Monoclinic RuCoNiGe6 from first principles

This crystal was built from RuCoNiSi6 (Imm2; itself made from CoSi2 by substitution) by replacing Si by Ge, then rearranging the Co and Ni atoms into a pattern of space group C2/m.

We optimised the atoms and lattice with plane-wave PBEsol in our DFT code, keeping the symmetry. We then ran LAK (VASP) on the result. For comparison we relaxed it with the machine-learned potential MACE-MPA-0.

Computing times, on virtual CPUs of a shared Intel Xeon (Granite Rapids) server
Method | k-points | One run
PBEsol (our DFT code) | 5×5×5 | 1.7 min on 4 CPUs
LAK (VASP) | 5×5×5 | not given
MACE-MPA-0 | n/a | under 1 s on 1 CPU
One run is the wall time to compute the 18-atom cell from scratch, at fixed geometry with those k-points, plus any analysis of its bands, orbitals and charges, which differs between methods.

The density of states is a broadened average over interpolated bands, and can be 20% or more from the value at the Fermi level itself. The properties listed below are for a state with no moment on Co or Ni. The k-mesh alone can make changes of about 3% in the density of states, so its trend here is hardly resolved.

The crystal is monoclinic (C2/m). Its primitive cell in POSCAR format:
RuCoNiGe6
1.0
4.0091 5.6979 0
4.0245 -5.7087 0
-2.0046 -2.849 -6.059
Ge Co Ni Ru
12 2 2 2
Direct
0.1186 0.3836 0.005
0.6192 0.8812 0.005
0.8864 0.6164 0.005
0.3858 0.1188 0.005
0.2985 0.8682 0.3438
0.8025 0.3742 0.3462
0.5437 0.6258 0.3462
0.0453 0.1318 0.3438
0.9596 0.8682 0.6661
0.4613 0.3742 0.6638
0.2025 0.6258 0.6638
0.7065 0.1318 0.6661
0.1715 0.5 0.343
0.8335 0.5 0.667
0.6725 0 0.3451
0.3324 0 0.6648
0.0025 0 0.005
0.5025 0.5 0.005

Method | Formation energy (eV/atom) | Volume per atom (Å³) | Bulk modulus (GPa) | Density of states within 0.4 eV of E_F (states/eV per atom)
PBEsol | −0.184 | 15.42 | n/a | 0.45
MACE-MPA-0 | −0.152 | 16.08 | 125 | n/a
LAK | n/a | n/a | n/a | 0.41

It has no band gap in PBEsol.

At 0 K, MACE-MPA-0 finds no imaginary vibration at the zone centre.